Relaxed structures from a DFT study of Sb on As's site in BAs (F-43m); neutral

They can include metastable forms, forms that only their symmetry keeps from distorting, and reference structures, such as a clean host or a free molecule. Many lattices were held, and may come from another functional.

A supercell with the defect (31 As, 32 B and 1 Sb atoms), relaxed in r2SCAN:
64
Lattice="0 9.573 0 -9.573 0 0 0 0 9.573" pbc="T T T"
B -4.785 0.002 0
B -2.393 2.393 0
B -9.571 4.788 0
B -4.774 4.799 0
B -7.18 7.18 0
B -2.404 7.169 0
Sb -8.377 1.196 1.197
As -3.591 1.196 1.197
As -5.964 3.609 1.19
As -1.217 3.609 1.204
As -8.377 5.982 1.197
As -3.591 5.982 1.197
As -5.964 8.356 1.204
As -1.217 8.356 1.19
B -2.393 0.002 2.391
B -4.785 2.393 2.391
B -7.18 4.788 2.391
B -2.404 4.799 2.392
B -9.571 7.18 2.391
B -4.774 7.169 2.392
B -0.073 2.468 2.466
B -7.106 9.5 2.466
As -5.964 1.189 3.611
As -1.217 1.203 3.611
As -8.384 3.609 3.611
As -3.592 3.59 3.592
As -5.983 5.981 3.592
As -1.198 5.984 3.592
As -8.37 8.356 3.611
As -3.589 8.375 3.592
B -9.571 0.002 4.786
B -4.774 0.002 4.797
B -7.18 2.393 4.786
B -2.404 2.393 4.797
B -9.571 4.799 4.797
B -4.786 4.787 4.785
B -7.18 7.169 4.797
B -2.392 7.181 4.785
As -8.377 1.196 5.984
As -3.591 1.196 5.984
As -5.983 3.59 5.982
As -1.198 3.59 5.986
As -8.377 5.982 5.984
As -3.591 5.982 5.984
As -5.983 8.375 5.986
As -1.198 8.375 5.982
B -7.18 0.002 7.179
B -2.404 0.002 7.168
B -9.571 2.393 7.179
B -4.774 2.393 7.168
B -7.18 4.799 7.168
B -2.392 4.787 7.179
B -9.571 7.169 7.168
B -4.786 7.181 7.179
As -5.964 1.203 8.357
As -1.217 1.189 8.357
As -8.37 3.609 8.357
As -3.589 3.59 8.376
As -5.983 5.984 8.376
As -1.198 5.981 8.376
As -8.384 8.356 8.357
As -3.592 8.375 8.376
B -7.106 2.468 9.499
B -0.073 9.5 9.499

A supercell with the defect (107 As, 108 B and 1 Sb atoms), relaxed in r2SCAN:
216
Lattice="0 14.3596 0 -14.3596 0 0 0 0 14.3596" pbc="T T T"
B -9.571 0.001 0.001
B -4.788 -0.001 -0.001
B -7.178 2.394 -0.001
B -2.395 2.392 0.001
B -4.787 4.788 0
B 0.001 4.789 0.001
B -11.965 7.181 -0.001
B -7.175 7.184 -0.001
B -2.395 7.181 0
B -9.571 9.572 0
B -4.791 9.569 -0.001
B -0.001 9.572 -0.001
B -2.41 11.949 -0.001
B -11.967 11.964 0.001
B -7.178 11.965 0
Sb -13.163 1.197 1.197
As -8.374 1.196 1.197
As -3.593 1.196 1.197
As -10.746 3.613 1.189
As -5.983 3.591 1.197
As -1.22 3.613 1.204
As -13.163 5.986 1.197
As -8.368 5.992 1.196
As -3.599 5.992 1.197
As -10.769 8.376 1.197
As -5.983 8.376 1.197
As -1.198 8.376 1.197
As -13.163 10.767 1.197
As -8.368 10.76 1.197
As -3.599 10.761 1.196
As -10.746 13.139 1.204
As -1.22 13.14 1.19
As -5.983 13.162 1.197
B -7.178 -0.001 2.394
B -2.395 0.001 2.392
B -9.571 2.392 2.392
B -4.788 2.394 2.394
B -11.967 4.789 2.392
B -7.178 4.788 2.393
B -2.41 4.804 2.394
B -9.571 7.181 2.393
B -4.791 7.184 2.393
B -0.001 7.181 2.394
B -11.965 9.572 2.394
B -7.175 9.569 2.393
B -2.395 9.572 2.393
B -9.556 11.949 2.394
B -4.787 11.965 2.393
B 0.001 11.964 2.392
B -0.076 2.469 2.469
B -11.89 14.284 2.469
As -10.746 1.189 3.614
As -5.983 1.196 3.591
As -1.22 1.204 3.613
As -13.171 3.613 3.614
As -8.376 3.59 3.59
As -3.595 3.593 3.593
As -10.77 5.984 3.59
As -5.984 5.984 3.591
As -1.2 5.988 3.593
As -13.163 8.376 3.591
As -8.375 8.376 3.591
As -3.591 8.377 3.591
As -10.767 10.765 3.593
As -5.983 10.768 3.591
As -1.197 10.769 3.59
As -13.156 13.139 3.613
As -8.372 13.16 3.593
As -3.591 13.162 3.59
B -9.556 -0.001 4.803
B -4.787 0 4.788
B 0.001 0.001 4.789
B -11.967 2.392 4.788
B -7.178 2.394 4.788
B -2.41 2.395 4.803
B -9.573 4.787 4.786
B -4.789 4.789 4.788
B -0.001 4.804 4.803
B -11.966 7.181 4.788
B -7.18 7.18 4.787
B -2.395 7.183 4.788
B -9.571 9.571 4.788
B -4.786 9.573 4.787
B 0 9.572 4.788
B -11.965 11.949 4.803
B -7.177 11.965 4.788
B -2.393 11.967 4.786
As -13.163 1.196 5.986
As -8.368 1.196 5.992
As -3.599 1.197 5.992
As -10.77 3.59 5.984
As -5.984 3.591 5.985
As -1.2 3.593 5.988
As -13.164 5.992 5.992
As -8.377 5.983 5.983
As -3.591 5.984 5.984
As -10.769 8.376 5.985
As -5.983 8.376 5.984
As -1.198 8.377 5.985
As -13.162 10.761 5.992
As -8.376 10.769 5.984
As -3.59 10.769 5.983
As -10.767 13.16 5.988
As -5.983 13.162 5.985
As -1.197 13.162 5.984
B -11.965 -0.001 7.181
B -7.175 0 7.184
B -2.395 0 7.181
B -9.571 2.394 7.181
B -4.791 2.394 7.184
B -0.001 2.394 7.181
B -11.966 4.788 7.181
B -7.18 4.788 7.179
B -2.395 4.789 7.182
B -9.572 7.18 7.179
B -4.787 7.18 7.18
B 0 7.184 7.184
B -11.966 9.569 7.184
B -7.179 9.573 7.18
B -2.394 9.573 7.179
B -9.571 11.965 7.182
B -4.786 11.966 7.179
B 0 11.965 7.181
As -10.769 1.196 8.377
As -5.983 1.197 8.377
As -1.198 1.196 8.377
As -13.163 3.591 8.377
As -8.375 3.591 8.376
As -3.591 3.591 8.377
As -10.769 5.984 8.376
As -5.983 5.983 8.377
As -1.198 5.984 8.377
As -13.163 8.376 8.377
As -8.376 8.376 8.377
As -3.591 8.376 8.377
As -10.769 10.768 8.377
As -5.983 10.769 8.377
As -1.198 10.768 8.376
As -13.163 13.162 8.377
As -8.375 13.161 8.377
As -3.591 13.162 8.376
B -9.571 0 9.572
B -4.791 0 9.569
B -0.001 -0.001 9.571
B -11.965 2.394 9.571
B -7.175 2.394 9.569
B -2.395 2.394 9.572
B -9.571 4.789 9.57
B -4.786 4.788 9.573
B 0 4.788 9.572
B -11.966 7.184 9.569
B -7.179 7.18 9.572
B -2.394 7.18 9.573
B -9.572 9.573 9.573
B -4.787 9.573 9.572
B 0 9.569 9.569
B -11.966 11.965 9.572
B -7.18 11.966 9.573
B -2.395 11.965 9.57
As -13.163 1.196 10.767
As -8.368 1.197 10.761
As -3.599 1.196 10.761
As -10.767 3.593 10.765
As -5.983 3.591 10.769
As -1.197 3.59 10.769
As -13.162 5.992 10.761
As -8.376 5.984 10.769
As -3.59 5.983 10.77
As -10.769 8.377 10.769
As -5.983 8.376 10.769
As -1.198 8.376 10.769
As -13.164 10.76 10.761
As -8.377 10.769 10.77
As -3.591 10.769 10.769
As -10.77 13.162 10.769
As -5.984 13.161 10.769
As -1.2 13.16 10.765
B -2.41 -0.001 11.949
B -9.556 2.395 11.949
B -11.965 4.804 11.949
B -0.001 11.949 11.949
B -11.967 0.001 11.964
B -7.178 0 11.964
B -4.787 2.394 11.964
B 0.001 2.392 11.964
B -7.177 4.789 11.964
B -2.393 4.787 11.966
B -9.571 7.182 11.964
B -4.786 7.18 11.965
B 0 7.181 11.964
B -11.966 9.572 11.964
B -7.18 9.573 11.965
B -2.395 9.571 11.964
B -9.573 11.967 11.966
B -4.789 11.965 11.964
As -10.746 1.204 13.14
As -1.22 1.189 13.14
As -13.156 3.613 13.14
As -13.171 13.139 13.14
As -5.983 1.196 13.162
As -8.372 3.593 13.16
As -3.591 3.59 13.163
As -10.767 5.988 13.16
As -5.983 5.984 13.162
As -1.197 5.984 13.163
As -13.163 8.376 13.162
As -8.375 8.377 13.162
As -3.591 8.376 13.162
As -10.77 10.769 13.163
As -5.984 10.768 13.162
As -1.2 10.765 13.16
As -8.376 13.162 13.163
As -3.595 13.16 13.16
B -11.89 2.47 14.283
B -0.076 14.284 14.283
B -9.556 4.804 14.358

A supercell with the defect (31 As, 32 B and 1 Sb atoms), relaxed in HSE06 with r2SCAN's correction to the forces for the k-mesh:
64
Lattice="0 9.5368 0 -9.5368 0 0 0 0 9.5368" pbc="T T T"
B -4.767 0.002 0
B -2.383 2.384 0
B -9.535 4.77 0
B -4.757 4.78 0
B -2.394 7.143 -0.001
B -7.153 7.153 0
Sb -8.346 1.191 1.193
As -3.577 1.191 1.193
As -5.942 3.595 1.187
As -1.212 3.595 1.199
As -8.346 5.959 1.193
As -3.577 5.959 1.193
As -5.942 8.324 1.199
As -1.212 8.324 1.187
B -2.383 0.002 2.382
B -4.767 2.384 2.382
B -7.153 4.77 2.382
B -2.394 4.78 2.383
B -4.757 7.143 2.383
B -9.535 7.154 2.382
B -0.07 2.456 2.454
B -7.081 9.467 2.454
As -5.942 1.185 3.597
As -1.212 1.197 3.597
As -8.352 3.595 3.597
As -3.579 3.576 3.578
As -5.961 5.958 3.578
As -1.194 5.961 3.578
As -8.339 8.324 3.597
As -3.576 8.343 3.578
B -9.535 0.002 4.767
B -4.757 0.002 4.778
B -7.153 2.384 4.767
B -2.394 2.385 4.778
B -9.535 4.78 4.778
B -4.768 4.769 4.767
B -7.152 7.143 4.778
B -2.383 7.154 4.767
As -8.346 1.191 5.962
As -3.577 1.191 5.962
As -5.961 3.576 5.96
As -1.194 3.576 5.963
As -8.346 5.959 5.962
As -3.577 5.959 5.962
As -5.961 8.343 5.963
As -1.194 8.343 5.96
B -2.394 0.002 7.141
B -4.757 2.385 7.141
B -7.152 4.78 7.141
B -9.535 7.143 7.141
B -7.153 0.002 7.151
B -9.535 2.384 7.151
B -2.383 4.769 7.152
B -4.768 7.154 7.152
As -5.942 1.197 8.326
As -1.212 1.185 8.326
As -8.34 3.595 8.326
As -3.576 3.576 8.345
As -5.961 5.961 8.345
As -1.194 5.958 8.345
As -8.352 8.324 8.326
As -3.579 8.343 8.345
B -7.081 2.456 9.465
B -0.07 9.467 9.465

A supercell with the defect (31 As, 32 B and 1 Sb atoms), relaxed in PBEsol with r2SCAN's correction to the forces for the k-mesh:
64
Lattice="0 9.5552 0 -9.5552 0 0 0 0 9.5552" pbc="T T T"
B -4.777 0.002 0
B -2.388 2.389 0
B -9.553 4.779 0
B -4.765 4.79 -0.001
B -7.166 7.167 0
B -2.399 7.156 -0.001
Sb -8.361 1.194 1.195
As -3.584 1.193 1.195
As -5.953 3.602 1.189
As -1.215 3.602 1.201
As -8.362 5.971 1.195
As -3.584 5.971 1.195
As -5.953 8.34 1.201
As -1.215 8.34 1.19
B -2.388 0.002 2.387
B -4.777 2.389 2.387
B -7.167 4.779 2.387
B -2.399 4.79 2.387
B -9.553 7.167 2.387
B -4.765 7.156 2.387
B -0.073 2.464 2.462
B -7.092 9.482 2.462
As -5.953 1.187 3.604
As -1.215 1.199 3.604
As -8.368 3.602 3.604
As -3.586 3.583 3.585
As -5.972 5.969 3.585
As -1.196 5.973 3.585
As -8.356 8.34 3.604
As -3.583 8.359 3.585
B -9.553 0.002 4.777
B -4.765 0.001 4.788
B -7.166 2.389 4.777
B -2.399 2.389 4.788
B -9.554 4.79 4.788
B -4.777 4.778 4.776
B -7.166 7.156 4.788
B -2.387 7.168 4.776
As -8.362 1.193 5.973
As -3.584 1.193 5.973
As -5.972 3.583 5.971
As -1.196 3.583 5.975
As -8.362 5.971 5.973
As -3.584 5.971 5.973
As -5.972 8.359 5.975
As -1.196 8.359 5.971
B -7.167 0.002 7.165
B -2.399 0.001 7.154
B -9.553 2.389 7.165
B -4.765 2.389 7.154
B -7.166 4.79 7.154
B -2.387 4.778 7.166
B -9.554 7.156 7.154
B -4.777 7.168 7.166
As -5.953 1.199 8.342
As -1.215 1.187 8.342
As -8.356 3.602 8.342
As -8.368 8.34 8.342
As -3.583 3.583 8.361
As -5.972 5.973 8.361
As -1.196 5.969 8.361
As -3.586 8.359 8.361
B -7.091 2.464 9.48
B -0.073 9.482 9.48
